Crystal record: BaMgTe2 (P4/mmm)

This crystal was derived from BaSrTe2 (P4/mmm) by replacing Sr by Mg.

VASP relaxed the cell in r2SCAN, with PBE PAW potentials (Mg, Te, Ba_sv_GW), a 520 eV cutoff, Gaussian smearing of 0.02 eV. A copy was also relaxed with the hybrid HSE06 (VASP), PBEsol (VASP) and the machine-learned potential PET-OMAD-S.

Computing times, on virtual CPUs of a shared Intel Xeon server
Method | k-points | One run
r2SCAN (VASP) | 6×6×4 | not given
r2SCAN (GPAW) | 6×6×4 | 1.8 min on 2 CPUs
PBEsol (VASP) | 6×6×4 | not given
TASK (GPAW) | 6×6×4 | 59 s on 2 CPUs
SCAN (VASP) | 6×6×4 | not given
TPSSh (VASP) | 4×4×3 | not given
HSE06 (VASP) | 4×4×3 | not given
PET-OMAD-S | n/a | under 1 s on 1 CPU
One run is the wall time to compute the 4-atom cell from scratch, at fixed geometry with those k-points, plus any analysis of its bands, orbitals and charges, which differs between methods. Semilocal runs correct the energies, forces and stresses of TPSSh (VASP) and HSE06 (VASP) for a coarse k-mesh, and a single run's time leaves them out.

A machine-learned potential finds that this structure, once disturbed, distorts and gains at least 155 meV per atom. Spin-orbit coupling is left out of the properties listed below, though the crystal holds Te. The HSE06 k-mesh is coarse, which can put its gap about 0.05 eV off.

Property | r2SCAN | HSE06 | PBEsol | PET-OMAD-S
Band gap (eV) | 0.29 | 0.40 | 0.00 | n/a
Formation energy (eV/atom) | −1.289 | −1.250 | −1.078 | −1.070
Volume per atom (Å³) | 36.74 | 36.32 | 35.35 | 35.34
Bulk modulus (GPa) | 35 | n/a | 36 | 39
Harmonic-mean electron mass (m_e) | n/a | 0.187 | n/a | n/a
Harmonic-mean hole mass (m_e) | n/a | 0.25 | n/a | n/a

TASK in the program GPAW disagrees on the band gap, giving 1.71 eV.

At 0 K, PBEsol finds it unstable, with imaginary vibration at the zone centre (down to 100i cm⁻¹).

The crystal is tetragonal (P4/mmm). Its primitive cell in JSON:
{"lattice_angstrom": [[4.7024, 0.0, 0.0], [0.0, 4.7024, 0.0], [0.0, 0.0, 6.6461]], "species": ["Mg", "Te", "Te", "Ba"], "fractional": [[0.5, 0.5, 0.5], [0.0, 0.0, 0.5], [0.5, 0.5, 0.0], [0.0, 0.0, 0.0]]}

Ba has 6 Te at 3.32 to 3.33 Å; Mg has 6 Te at 3.32 to 3.33 Å.